Computed properties of TaAsSe (P4/nmm)

TaAsSe was built from UAsSe (P4/nmm) by replacing U by Ta.

Structure relaxed by PBEsol in the program VASP. Also run on that structure: the hybrid HSE06 (VASP). Relaxed separately: the machine-learned potential MACE-MPA-0 and mBEEF (VASP).

Computing times, on virtual CPUs of a shared Intel Xeon server
Method | k-points | One run
PBEsol (VASP) | 10×10×5 | 66 s on 1 CPU
mBEEF (VASP) | 10×10×5 | 98 s on 2 CPUs
r2SCAN (VASP) | 10×10×5 | 65 s on 2 CPUs
HSE06 (VASP) | 8×8×4 | 6.2 min on 16 CPUs
MACE-MPA-0 | n/a | under 1 s on 1 CPU
One run is the wall time to compute the 6-atom cell from scratch, at fixed geometry with those k-points, plus any analysis of its bands, orbitals and charges, which differs between methods. HSE06 (VASP) takes its exact exchange from every second k-point along each axis.

A machine-learned potential finds that this structure, once disturbed, distorts and gains at least 151 meV per atom. HSE06 tends to make a metal's bands too wide and its moments too large, so a GGA is often nearer to measurement. mBEEF is a meta-GGA that was fitted to molecules, solids and adsorption together. The density of states is a broadened average over interpolated bands, and can be 20% or more from the value at the Fermi level itself.

The crystal is tetragonal (P4/nmm). Its primitive cell in extended XYZ format, in Å:
6
Lattice="3.8097 0 0 0 3.8097 0 0 0 7.4574" pbc="T T T"
As 0 0 0
As 1.905 1.905 0
Se 1.905 0 4.654
Se 0 1.905 2.804
Ta 1.905 0 1.857
Ta 0 1.905 5.6

Method | Formation energy (eV/atom) | Volume per atom (Å³) | Density of states at E_F (states/eV per atom) | Highest phonon at Γ (cm⁻¹)
PBEsol | −0.247 | 18.04 | 0.71 | 252
HSE06 | n/a | n/a | 0.44 | n/a
MACE-MPA-0 | −0.316 | 18.15 | n/a | 217
mBEEF | −0.131 | 18.09 | 0.64 | n/a

It has no band gap in PBEsol, and the states at the Fermi level are mainly Ta d. It has none in HSE06 either.

At 0 K, PBEsol finds it unstable against strain.